Relaxed structures: PbSnAs2

Biaxial strain was applied to PbSnAs2 in the (0001) plane. Positive strain is tensile. Indices refer to the conventional cell of the ordered crystal (R3m). The atoms and the rest of the lattice relaxed, so that the only stress is the imposed one.

PbSnAs2 (R3m), -1.6% biaxial strain in the (0001) plane, relaxed in PBE+D3(BJ) (Quantum ESPRESSO):
{"group": "R3m", "cell": {"a": 4.107, "c": 27.013}, "sites": [["As", "3a", 0, 0, 0.1342], ["As", "3a", 0, 0, 0.6085], ["Pb", "3a", 0, 0, 0.9949], ["Sn", "3a", 0, 0, 0.5125]]}

PbSnAs2 (R3m), -0.8% biaxial strain in the (0001) plane, relaxed in PBE+D3(BJ) (Quantum ESPRESSO):
{"group": "R3m", "cell": {"a": 4.141, "c": 26.889}, "sites": [["As", "3a", 0, 0, 0.1342], ["As", "3a", 0, 0, 0.6088], ["Pb", "3a", 0, 0, 0.9948], ["Sn", "3a", 0, 0, 0.5122]]}

PbSnAs2 (R3m), +0.8% biaxial strain in the (0001) plane, relaxed in PBE+D3(BJ) (Quantum ESPRESSO):
{"group": "R3m", "cell": {"a": 4.208, "c": 26.621}, "sites": [["As", "3a", 0, 0, 0.3906], ["As", "3a", 0, 0, 0.8657], ["Pb", "3a", 0, 0, 0.0054], ["Sn", "3a", 0, 0, 0.4883]]}

PbSnAs2 (R3m), +1.6% biaxial strain in the (0001) plane, relaxed in PBE+D3(BJ) (Quantum ESPRESSO):
{"group": "R3m", "cell": {"a": 4.241, "c": 26.457}, "sites": [["As", "3a", 0, 0, 0.3903], ["As", "3a", 0, 0, 0.8658], ["Pb", "3a", 0, 0, 0.0053], ["Sn", "3a", 0, 0, 0.4886]]}

PbSnAs2 (R3m), +1.6% biaxial strain in the (0001) plane, other dimensions held, relaxed in PBE+D3(BJ) (Quantum ESPRESSO):
{"group": "R3m", "cell": {"a": 4.241, "c": 26.765}, "sites": [["As", "3a", 0, 0, 0.3907], ["As", "3a", 0, 0, 0.865], ["Pb", "3a", 0, 0, 0.0062], ["Sn", "3a", 0, 0, 0.4881]]}
